Relaxed structures: Sc4AuSeS2

One point defect at a time was put into Sc4AuSeS2: Sc vacancy (next to 1 Au, 3 S and 2 Se); Se vacancy. The perfect cell has 32 atoms. Its lattice was held, and the atoms relaxed.

Sc4AuSeS2 (P2/m), relaxed in r2SCAN+SOC:
{"group": "P2/m", "cell": {"a": 6.558, "b": 3.71, "c": 6.689, "beta": 108.42}, "sites": [["Au", "1a", 0, 0, 0], ["S", "1f", 0, 0.5, 0.5], ["S", "1g", 0.5, 0, 0.5], ["Sc", "2m", 0.2414, 0, 0.7344], ["Sc", "2n", 0.2526, 0.5, 0.2632], ["Se", "1e", 0.5, 0.5, 0]]}

A neutral Sc vacancy (next to 1 Au, 3 S and 2 Se) in Sc4AuSeS2 (P2/m), 32-atom cell, relaxed in r2SCAN:
31
Lattice="-4.4438 0 -6.362 6.5349 7.4149 -0.0102 6.5349 -7.4149 -0.0102" pbc="T T T"
Au 2.084 -3.718 -6.365
Se 5.331 -1.825 -6.355
Au 8.62 0 -6.368
Se 5.331 1.825 -6.355
Au 2.084 3.718 -6.365
Sc 0.054 0 -4.763
Sc 6.468 -3.72 -4.697
Sc 6.457 0 -4.663
Sc 6.468 3.72 -4.697
Sc 3.167 -5.594 -4.641
Sc 3.239 -1.899 -4.637
Sc 3.239 1.899 -4.637
Sc 3.167 5.594 -4.641
S -2.106 0 -3.262
S 4.296 -3.746 -3.171
S 1.051 -1.858 -3.189
S 7.539 -1.864 -3.195
S 4.311 0 -3.174
S 1.051 1.858 -3.189
S 7.539 1.864 -3.195
S 4.296 3.746 -3.171
Sc 5.4 -5.597 -1.689
Sc 8.657 -3.659 -1.69
Sc 5.408 -1.894 -1.736
Sc 2.152 0 -1.705
Sc 5.408 1.894 -1.736
Sc 8.657 3.659 -1.69
Sc 5.4 5.597 -1.689
Au 6.649 0 -0.07
Se 3.262 -1.852 -0.01
Se 3.262 1.852 -0.01

A neutral Sc vacancy (next to 1 Au, 3 S and 2 Se) in Sc4AuSeS2 (P2/m), 32-atom cell, relaxed in PBEsol:
31
Lattice="-4.3784 0 -6.314 6.4326 7.3157 -0.0058 6.4326 -7.3157 -0.0058" pbc="T T T"
Au 2.041 -3.67 -6.31
Se -1.172 -1.827 -6.316
Se 5.235 -1.786 -6.316
Au 8.482 0 -6.314
Se -1.172 1.827 -6.316
Se 5.235 1.786 -6.316
Au 2.041 3.67 -6.31
Sc 0.049 0 -4.714
Sc 3.134 -5.511 -4.572
Sc 6.331 -3.662 -4.623
Sc 3.196 -1.863 -4.567
Sc 6.329 0 -4.6
Sc 3.196 1.863 -4.567
Sc 6.331 3.662 -4.623
Sc 3.134 5.511 -4.572
S 1.027 -1.834 -3.163
S -2.096 0 -3.226
S 1.027 1.834 -3.163
S 4.227 -3.693 -3.142
S 7.432 -1.821 -3.15
S 4.242 0 -3.148
S 7.432 1.821 -3.15
S 4.227 3.693 -3.142
Sc 5.301 -5.516 -1.709
Sc 2.112 -3.699 -1.692
Sc 5.3 -1.855 -1.74
Sc 2.141 0 -1.716
Sc 5.3 1.855 -1.74
Sc 2.112 3.699 -1.692
Sc 5.301 5.516 -1.709
Au 6.617 0 -0.108

A neutral Sc vacancy (next to 1 Au, 3 S and 2 Se) in Sc4AuSeS2 (P2/m), 32-atom cell, relaxed in r2SCAN+SOC:
31
Lattice="-4.4571 0 -6.3372 6.5582 7.4201 -0.0128 6.5582 -7.4201 -0.0128" pbc="T T T"
Au 2.096 -3.719 -6.343
Se 5.352 -1.825 -6.335
Au 8.655 0 -6.35
Se 5.352 1.825 -6.335
Au 2.096 3.719 -6.343
Sc 6.502 -3.721 -4.695
Sc 0.056 0 -4.746
Sc 6.493 0 -4.659
Sc 6.502 3.721 -4.695
Sc 3.174 -5.598 -4.643
Sc 3.245 -1.901 -4.641
Sc 3.245 1.901 -4.641
Sc 3.174 5.598 -4.643
S 4.313 -3.745 -3.162
S 1.056 -1.861 -3.177
S 7.567 -1.867 -3.189
S -2.111 0 -3.247
S 4.328 0 -3.165
S 1.056 1.861 -3.177
S 7.567 1.867 -3.189
S 4.313 3.745 -3.162
Sc 5.427 -5.599 -1.666
Sc 8.682 -3.663 -1.677
Sc 5.441 -1.896 -1.715
Sc 2.152 0 -1.691
Sc 5.441 1.896 -1.715
Sc 8.682 3.663 -1.677
Sc 5.427 5.599 -1.666
Au 6.647 0 -0.058
Se 3.274 -1.855 -0.012
Se 3.274 1.855 -0.012

A neutral Se vacancy in Sc4AuSeS2 (P2/m), 32-atom cell, relaxed in r2SCAN:
{"group": "C2/m", "cell": {"a": 13.07, "b": 14.83, "c": 7.76, "beta": 124.84}, "sites": [["Au", "8j", 0.2444, 0.3883, 0.0019], ["S", "2c", 0, 0, 0.5], ["S", "2d", 0, 0.5, 0.5], ["S", "4h", 0, 0.253, 0.5], ["S", "8j", 0.246, 0.1297, 0.493], ["Sc", "4i", 0.2425, 0.5, 0.7212], ["Sc", "4i", 0.2439, 0, 0.7135], ["Sc", "8j", 0.0014, 0.1268, 0.261], ["Sc", "8j", 0.0073, 0.3798, 0.2672], ["Sc", "8j", 0.2452, 0.2503, 0.7494], ["Se", "2a", 0, 0, 0], ["Se", "4g", 0, 0.2537, 0]]}

A neutral Se vacancy in Sc4AuSeS2 (P2/m), 32-atom cell, relaxed in PBEsol:
{"group": "C2/m", "cell": {"a": 12.865, "b": 14.631, "c": 7.684, "beta": 124.69}, "sites": [["Au", "8j", 0.2439, 0.3916, 0.0014], ["S", "2c", 0, 0, 0.5], ["S", "2d", 0, 0.5, 0.5], ["S", "4h", 0, 0.2526, 0.5], ["S", "8j", 0.2467, 0.1308, 0.4939], ["Sc", "4i", 0.2408, 0, 0.7041], ["Sc", "4i", 0.243, 0.5, 0.7149], ["Sc", "8j", 0.0048, 0.1277, 0.2648], ["Sc", "8j", 0.0098, 0.3777, 0.2729], ["Sc", "8j", 0.2448, 0.25, 0.7457], ["Se", "2a", 0, 0, 0], ["Se", "4g", 0, 0.2542, 0]]}

A neutral Se vacancy in Sc4AuSeS2 (P2/m), 32-atom cell, relaxed in r2SCAN+SOC:
{"group": "C2/m", "cell": {"a": 13.116, "b": 14.84, "c": 7.748, "beta": 125.01}, "sites": [["Au", "8j", 0.2447, 0.3868, 0.0015], ["S", "2c", 0, 0, 0.5], ["S", "2d", 0, 0.5, 0.5], ["S", "4h", 0, 0.2528, 0.5], ["S", "8j", 0.2462, 0.1291, 0.4936], ["Sc", "4i", 0.2428, 0.5, 0.724], ["Sc", "4i", 0.245, 0, 0.7184], ["Sc", "8j", 0.0006, 0.1263, 0.2602], ["Sc", "8j", 0.0064, 0.3794, 0.2662], ["Sc", "8j", 0.2455, 0.2504, 0.751], ["Se", "2a", 0, 0, 0], ["Se", "4g", 0, 0.2532, 0]]}
